Relaxed structures: Cu2ZnSnS4

The amount of Cl in Cu2ZnSnS4 was varied, by putting it in place of one S atom in cells of 32, 16 and 8 atoms. In each cell the atoms and the lattice relaxed.

Cu2ZnSnS4 (I-4), relaxed in PBE+D3 (SIESTA):
{"group": "I-4", "cell": {"a": 5.445, "c": 10.897}, "sites": [["Cu", "2a", 0, 0, 0], ["Cu", "2d", 0, 0.5, 0.75], ["S", "8g", 0.2326, 0.7588, 0.8705], ["Sn", "2b", 0, 0, 0.5], ["Zn", "2c", 0, 0.5, 0.25]]}

Cl substituting for S in Cu2ZnSnS4 (I-4), 6.25% Cl, relaxed in PBEsol (GPAW):
32
Lattice="5.4054 -5.3913 -0.0138 5.4129 5.3988 -0.0448 -5.4679 -0.0348 10.8764" pbc="T T T"
S 4.127 -1.231 1.35
S 6.719 1.28 1.366
S 4.087 4.136 1.378
Cl 1.058 1.122 1.642
Cu 8.084 -0.02 2.647
Zn 5.397 2.717 2.639
Zn 5.223 -2.636 2.837
Cu 2.845 -0.203 2.882
S 6.809 -1.389 3.966
S 3.971 1.412 3.972
S 3.863 -4.024 4.071
S 1.404 -1.45 4.066
Sn -0.022 -0.002 5.434
Sn 5.387 0.009 5.401
Cu 2.681 2.696 5.353
Cu 2.651 -2.717 5.492
S -1.432 -1.459 6.799
S 3.989 -1.422 6.809
S 1.404 1.466 6.772
S 1.357 -3.976 6.877
Cu -0.015 -2.662 8.134
Zn -2.668 -0.005 8.135
Zn 2.677 0.02 8.097
Cu 0.019 2.72 8.09
S -1.18 1.273 9.347
S 1.239 -1.245 9.382
S 4.125 1.332 9.385
S 1.273 4.117 9.405
Cu 5.152 -0.212 10.639
Cu -0.016 -0.009 10.817
Sn -2.769 2.588 10.79
Sn 2.646 2.664 10.819

Cl substituting for S in Cu2ZnSnS4 (I-4), 6.25% Cl, relaxed in PBE+D3 (SIESTA):
32
Lattice="5.4697 -5.4575 -0.0169 5.4799 5.4677 -0.0418 -5.5337 -0.0301 10.9915" pbc="T T T"
S 4.168 -1.238 1.355
S 6.8 1.294 1.38
S 4.141 4.193 1.394
Cl 1.062 1.121 1.664
Cu 8.182 -0.022 2.673
Zn 5.465 2.756 2.674
Zn 5.277 -2.658 2.865
Cu 2.849 -0.171 2.875
S 6.888 -1.401 4.008
S 4.012 1.429 4.011
S 3.904 -4.074 4.112
S 1.431 -1.461 4.109
Cu 2.712 2.73 5.41
Sn -0.018 0 5.487
Sn 5.456 0.023 5.461
Cu 2.693 -2.743 5.552
S 1.42 1.487 6.844
S 1.375 -4.014 6.946
S -1.447 -1.478 6.86
S 4.046 -1.433 6.88
Cu -0.02 -2.687 8.218
Zn -2.696 -0.005 8.219
Zn 2.71 0.02 8.191
Cu 0.019 2.753 8.178
S 1.258 -1.269 9.488
S -1.194 1.293 9.451
S 4.18 1.36 9.491
S 1.289 4.171 9.508
Cu 5.241 -0.185 10.766
Cu -0.01 -0.01 10.926
Sn -2.805 2.608 10.931
Sn 2.679 2.702 10.936

Cl substituting for S in Cu2ZnSnS4 (I-4), 12.5% Cl, relaxed in PBEsol (GPAW):
16
Lattice="2.7974 2.702 -5.5011 2.6704 2.688 5.4306 5.456 -5.3783 -0.0563" pbc="T T T"
Cu 5.524 -2.671 -2.829
Zn 2.845 0.069 -2.835
Zn 8.06 0.114 -2.675
Cu 5.72 2.622 -2.656
S 4.349 1.256 -1.552
S 6.708 -1.272 -1.477
Cu 10.704 -0.175 -0.32
Cu 5.504 0.009 -0.063
Sn 2.765 2.58 -0.087
Sn 2.729 -2.664 -0.019
S 4.164 -1.183 1.33
S 9.583 -1.238 1.304
S 6.787 1.277 1.305
Cl 6.509 -4.193 1.579
S 6.863 -1.324 3.938
S 4.033 1.506 3.987

Cl substituting for S in Cu2ZnSnS4 (I-4), 12.5% Cl, relaxed in PBE+D3 (SIESTA):
16
Lattice="2.8347 2.7328 -5.5537 2.7052 2.7294 5.4873 5.5231 -5.4457 -0.0627" pbc="T T T"
Zn 2.889 0.068 -2.86
Zn 8.152 0.113 -2.699
S 4.414 1.278 -1.567
S 6.792 -1.304 -1.489
Cu 10.874 -0.145 -0.3
Cu 5.583 0.006 -0.067
Sn 2.805 2.603 -0.067
Sn 2.766 -2.693 -0.023
S 4.212 -1.189 1.336
S 9.706 -1.246 1.316
S 6.879 1.297 1.314
Cl 6.577 -4.26 1.582
Cu 8.291 0.016 2.628
Cu 2.93 -0.052 2.838
S 6.947 -1.337 3.98
S 4.08 1.527 4.025

Cl substituting for S in Cu2ZnSnS4 (I-4), 25% Cl, relaxed in PBEsol (GPAW):
8
Lattice="5.6633 0.0258 -0.2619 0.0342 5.211 0.2274 -3.0821 2.823 5.648" pbc="T T T"
Sn 3.07 2.27 0.13
S 4.215 4.202 1.308
Cl 0.838 1.401 1.605
Cu 2.906 5.484 2.611
Zn -0.201 2.935 3.08
S 1.542 4.16 3.943
S -1.569 6.68 4.441
Cu 2.509 7.724 5.318

Cl substituting for S in Cu2ZnSnS4 (I-4), 25% Cl, relaxed in r2SCAN (GPAW):
8
Lattice="5.6953 -0.0079 -0.2399 -0.003 5.2954 0.0762 -3.0919 2.7251 5.6907" pbc="T T T"
Sn 2.948 2.42 -0.08
S 4.243 4.161 1.227
Cl 0.932 1.29 1.647
Cu 2.993 5.292 2.714
Zn -0.22 2.873 2.957
S 1.503 4.062 3.947
S -1.627 6.798 4.321
Cu 2.476 7.797 5.293

Cl substituting for S in Cu2ZnSnS4 (I-4), 25% Cl, relaxed in PBE+D3 (SIESTA):
8
Lattice="5.7104 0.0059 -0.2147 0.0097 5.3504 0.0598 -3.0678 2.7292 5.6974" pbc="T T T"
Sn 2.948 2.48 -0.068
S 4.279 4.228 1.251
Cl 0.977 1.242 1.631
Cu 2.975 5.367 2.716
Zn -0.192 2.88 2.95
S 1.541 4.078 3.972
S -1.617 6.849 4.292
Cu 2.558 7.896 5.349
